Computed properties of TiZr2NbSi8 (Pmm2)

This crystal was built from TiTa2NbSi8 (Pmm2; itself made from TiSi2 by substitution) by replacing Ta by Zr.

VASP relaxed the cell in r2SCAN, with PBE PAW potentials (Si, Ti_sv, Zr_sv, Nb_sv), a 500 eV cutoff, Gaussian smearing of 0.1 eV. A copy was also relaxed with the machine-learned potential MACE-MPA-0.

Computing times, on virtual CPUs of a shared server
Method | k-points | One run
r2SCAN (VASP) | 10×10×3 | 3.5 min on 6 CPUs
revTPSS (VASP) | 10×10×3 | 11 min on 2 CPUs
MACE-MPA-0 | n/a | under 1 s on 1 CPU
One run is the wall time to compute the 12-atom cell from scratch, at fixed geometry with those k-points, plus any analysis of its bands, orbitals and charges, which differs between methods.

The density of states is a broadened average over interpolated bands, and can be 20% or more from the value at the Fermi level itself.

{"space_group": "Pmm2 (No. 25)", "abc_angstrom": [3.605, 3.628, 14.331], "angles": [90, 90, 90], "sites": [["Si", "1c", 0.5, 0, 0.0516], ["Si", "1d", 0.5, 0.5, 0.9457], ["Si", "1c", 0.5, 0, 0.7366], ["Si", "1d", 0.5, 0.5, 0.2605], ["Si", "1a", 0, 0, 0.5615], ["Si", "1b", 0, 0.5, 0.4501], ["Si", "1a", 0, 0, 0.2597], ["Si", "1b", 0, 0.5, 0.7368], ["Ti", "1d", 0.5, 0.5, 0.598], ["Nb", "1c", 0.5, 0, 0.4012], ["Zr", "1a", 0, 0, 0.8862], ["Zr", "1b", 0, 0.5, 0.112]]}

Method | Formation energy (eV/atom) | Volume per atom (Å³) | Bulk modulus (GPa) | Density of states within 0.4 eV of E_F (states/eV per atom)
r2SCAN | −0.554 | 15.62 | n/a | 0.32
MACE-MPA-0 | −0.564 | 15.68 | 144 | n/a

It has no band gap in r2SCAN, and the states at the Fermi level are mainly Zr d, Ti d and Si p.

At 0 K, MACE-MPA-0 finds no imaginary vibration in a supercell of 48 atoms.